Relaxed structures: Hf2Ta3NbN6

In Hf2Ta3NbN6, one Nb atom in 4 was replaced by Ti, Sb or W. All runs used one cell of 48 atoms, in which the atoms and the lattice relaxed.

Ti substituting for Nb in Hf2Ta3NbN6 (P-6m2), 1 in 4, relaxed in PBEsol:
{"group": "P-6m2", "cell": {"a": 5.985, "c": 16.526}, "sites": [["Hf", "2h", "1/3", "2/3", 0.335], ["Hf", "6n", 0.3325, 0.1663, 0.3349], ["N", "2i", "2/3", "1/3", 0.0832], ["N", "2i", "2/3", "1/3", 0.2472], ["N", "2i", "2/3", "1/3", 0.4193], ["N", "6n", 0.1657, 0.3314, 0.4197], ["N", "6n", 0.1666, 0.3332, 0.2472], ["N", "6n", 0.1667, 0.3334, 0.0832], ["Nb", "3k", 0.0007, 0.5003, 0.5], ["Ta", "1c", "1/3", "2/3", 0], ["Ta", "2g", 0, 0, 0.1673], ["Ta", "3j", 0.3333, 0.1667, 0], ["Ta", "6n", 0.5, 0.0001, 0.1675], ["Ti", "1b", 0, 0, 0.5]]}

Sb substituting for Nb in Hf2Ta3NbN6 (P-6m2), 1 in 4, relaxed in PBEsol:
{"group": "P-6m2", "cell": {"a": 6.023, "c": 16.625}, "sites": [["Hf", "2h", "1/3", "2/3", 0.3289], ["Hf", "6n", 0.3328, 0.1664, 0.3325], ["N", "2i", "2/3", "1/3", 0.0825], ["N", "2i", "2/3", "1/3", 0.2455], ["N", "2i", "2/3", "1/3", 0.4181], ["N", "6n", 0.1649, 0.3299, 0.2443], ["N", "6n", 0.1669, 0.3338, 0.0823], ["N", "6n", 0.176, 0.352, 0.413], ["Nb", "3k", 0.0023, 0.5011, 0.5], ["Sb", "1b", 0, 0, 0.5], ["Ta", "1c", "1/3", "2/3", 0], ["Ta", "2g", 0, 0, 0.1653], ["Ta", "3j", 0.3333, 0.1667, 0], ["Ta", "6n", 0.5002, 0.0004, 0.166]]}

W substituting for Nb in Hf2Ta3NbN6 (P-6m2), 1 in 4, relaxed in PBEsol:
{"group": "P-6m2", "cell": {"a": 5.972, "c": 16.626}, "sites": [["Hf", "2h", "1/3", "2/3", 0.3334], ["Hf", "6n", 0.3338, 0.1669, 0.3327], ["N", "2i", "2/3", "1/3", 0.0826], ["N", "2i", "2/3", "1/3", 0.2459], ["N", "2i", "2/3", "1/3", 0.4193], ["N", "6n", 0.1639, 0.3277, 0.4203], ["N", "6n", 0.1666, 0.3332, 0.0826], ["N", "6n", 0.167, 0.334, 0.2462], ["Nb", "3k", 0.5003, 0.0006, 0.5], ["Ta", "1c", "1/3", "2/3", 0], ["Ta", "2g", 0, 0, 0.1667], ["Ta", "3j", 0.3333, 0.1667, 0], ["Ta", "6n", 0.0001, 0.5001, 0.1665], ["W", "1b", 0, 0, 0.5]]}
